Relaxed structures: Ge5Se5S

In Ge5Se5S, every Ge atom was replaced by Si or Sn. Each began in the structure of Ge5Se5S, and the atoms and the lattice relaxed within its symmetry.

Ge5Se5S (Cm), relaxed in PBEsol (VASP):
{"group": "Cm", "cell": {"a": 6.611, "b": 11.391, "c": 6.703, "beta": 109.72}, "sites": [["Ge", "2a", 0.0032, 0, 0.0025], ["Ge", "4b", 0.0001, 0.327, 0.0031], ["Ge", "4b", 0.0109, 0.1554, 0.5165], ["S", "2a", 0.2277, 0, 0.7482], ["Se", "2a", 0.2526, 0.5, 0.2454], ["Se", "4b", 0.2486, 0.1666, 0.2418], ["Se", "4b", 0.2487, 0.3335, 0.7405]]}

Ge5Se5S (Cm), relaxed in SOGGA (VASP):
{"group": "Cm", "cell": {"a": 6.563, "b": 11.309, "c": 6.633, "beta": 109.84}, "sites": [["Ge", "2a", 0.0037, 0, 0.0019], ["Ge", "4b", 0.0104, 0.1559, 0.5132], ["Ge", "4b", 0.4991, 0.1729, 0.0008], ["S", "2a", 0.231, 0, 0.7515], ["Se", "2a", 0.2513, 0.5, 0.2459], ["Se", "4b", 0.2467, 0.3347, 0.7402], ["Se", "4b", 0.2507, 0.1667, 0.2461]]}

Ge5Se5S (Cm), relaxed in LDA (SIESTA):
{"group": "Cm", "cell": {"a": 6.641, "b": 11.458, "c": 6.703, "beta": 109.99}, "sites": [["Ge", "2a", 0.0045, 0, 0.002], ["Ge", "4b", 0.0111, 0.1556, 0.5137], ["Ge", "4b", 0.4987, 0.1727, 0.0006], ["S", "2a", 0.2326, 0, 0.7525], ["Se", "2a", 0.2504, 0.5, 0.2461], ["Se", "4b", 0.2455, 0.3349, 0.7392], ["Se", "4b", 0.251, 0.1665, 0.2462]]}

Si5Se5S (Cm), relaxed in SOGGA (VASP):
{"group": "Cm", "cell": {"a": 6.361, "b": 10.925, "c": 6.418, "beta": 109.83}, "sites": [["S", "2a", 0.224, 0, 0.7513], ["Se", "2a", 0.2557, 0.5, 0.2433], ["Se", "4b", 0.2492, 0.1677, 0.2434], ["Se", "4b", 0.2508, 0.333, 0.743], ["Si", "2a", 0.0052, 0, 0.9996], ["Si", "4b", 0.0087, 0.1559, 0.5142], ["Si", "4b", 0.4988, 0.1721, 0.0022]]}

Si5Se5S (Cm), relaxed in LDA (SIESTA):
{"group": "Cm", "cell": {"a": 6.446, "b": 11.071, "c": 6.526, "beta": 109.79}, "sites": [["S", "2a", 0.2222, 0, 0.7481], ["Se", "2a", 0.2556, 0.5, 0.2435], ["Se", "4b", 0.2481, 0.167, 0.2404], ["Se", "4b", 0.2505, 0.333, 0.7416], ["Si", "2a", 0.0053, 0, 0.0004], ["Si", "4b", 0.0105, 0.1549, 0.5185], ["Si", "4b", 0.4993, 0.1716, 0.0035]]}

Sn5Se5S (Cm), relaxed in SOGGA (VASP):
{"group": "Cm", "cell": {"a": 7.055, "b": 12.119, "c": 7.064, "beta": 109.62}, "sites": [["S", "2a", 0.2308, 0, 0.7488], ["Se", "2a", 0.2568, 0.5, 0.2569], ["Se", "4b", 0.2479, 0.1694, 0.2476], ["Se", "4b", 0.2522, 0.3329, 0.7477], ["Sn", "2a", 0.0038, 0, 0.9996], ["Sn", "4b", 0.0074, 0.1607, 0.5051], ["Sn", "4b", 0.4968, 0.1657, 0.9969]]}

Sn5Se5S (Cm), relaxed in r2SCAN (GPAW):
{"group": "Cm", "cell": {"a": 7.207, "b": 12.278, "c": 7.171, "beta": 109.18}, "sites": [["S", "2a", 0.2177, 0, 0.7399], ["Se", "2a", 0.265, 0.5, 0.2603], ["Se", "4b", 0.2413, 0.1692, 0.2405], ["Se", "4b", 0.2586, 0.3304, 0.7518], ["Sn", "2a", 0.002, 0, 0.9978], ["Sn", "4b", 0, 0.3326, 0.0011], ["Sn", "4b", 0.0077, 0.1593, 0.5077]]}

Sn5Se5S (Cm), relaxed in LDA (SIESTA):
{"group": "Cm", "cell": {"a": 7.101, "b": 12.208, "c": 7.108, "beta": 109.82}, "sites": [["S", "2a", 0.2317, 0, 0.752], ["Se", "2a", 0.2551, 0.5, 0.256], ["Se", "4b", 0.2488, 0.1691, 0.2476], ["Se", "4b", 0.2516, 0.3333, 0.7467], ["Sn", "2a", 0.0034, 0, 0.0002], ["Sn", "4b", 0.0079, 0.1606, 0.5051], ["Sn", "4b", 0.4966, 0.1659, 0.9965]]}

Si5Se5S (Cm), held on the lattice of Ge5Se5S, relaxed in PBEsol (VASP):
{"group": "Cm", "cell": {"a": 6.609, "b": 11.39, "c": 6.703, "beta": 109.7}, "sites": [["S", "2a", 0.2009, 0, 0.7417], ["Se", "2a", 0.2693, 0.5, 0.2507], ["Se", "4b", 0.2444, 0.167, 0.2236], ["Se", "4b", 0.2654, 0.3299, 0.7493], ["Si", "2a", 0.0035, 0, 0.9967], ["Si", "4b", 0.0005, 0.3201, 0.008], ["Si", "4b", 0.0029, 0.1489, 0.5247]]}

Si5Se5S (Cm), held on the lattice of Ge5Se5S, relaxed in SOGGA (VASP):
{"group": "Cm", "cell": {"a": 6.563, "b": 11.311, "c": 6.635, "beta": 109.85}, "sites": [["S", "2a", 0.2049, 0, 0.7439], ["Se", "2a", 0.2664, 0.5, 0.2474], ["Se", "4b", 0.2449, 0.1675, 0.2284], ["Se", "4b", 0.2625, 0.33, 0.7477], ["Si", "2a", 0.0036, 0, 0.9969], ["Si", "4b", 0.0004, 0.3217, 0.0072], ["Si", "4b", 0.0047, 0.1505, 0.5225]]}

Si5Se5S (Cm), held on the lattice of Ge5Se5S, relaxed in r2SCAN (GPAW) (doubtful: it relaxed to a cell whose proportions differ from the given one's by over 8%):
{"group": "Cm", "cell": {"a": 6.532, "b": 11.243, "c": 7.406, "beta": 107.97}, "sites": [["S", "2a", 0.1946, 0, 0.7534], ["Se", "2a", 0.2453, 0.5, 0.2016], ["Se", "4b", 0.2392, 0.163, 0.1901], ["Se", "4b", 0.2503, 0.3284, 0.744], ["Si", "2a", 0.0072, 0, 0.0014], ["Si", "4b", 0.0171, 0.3309, 0.0134], ["Si", "4b", 0.0199, 0.1593, 0.5742]]}

Si5Se5S (Cm), held on the lattice of Ge5Se5S, relaxed in LDA (SIESTA):
{"group": "Cm", "cell": {"a": 6.641, "b": 11.458, "c": 6.704, "beta": 109.98}, "sites": [["S", "2a", 0.2062, 0, 0.7432], ["Se", "2a", 0.2661, 0.5, 0.2479], ["Se", "4b", 0.2446, 0.1678, 0.2279], ["Se", "4b", 0.2625, 0.3299, 0.7466], ["Si", "2a", 0.0042, 0, 0.9973], ["Si", "4b", 0.0054, 0.1504, 0.5238], ["Si", "4b", 0.4993, 0.1766, 0.0075]]}
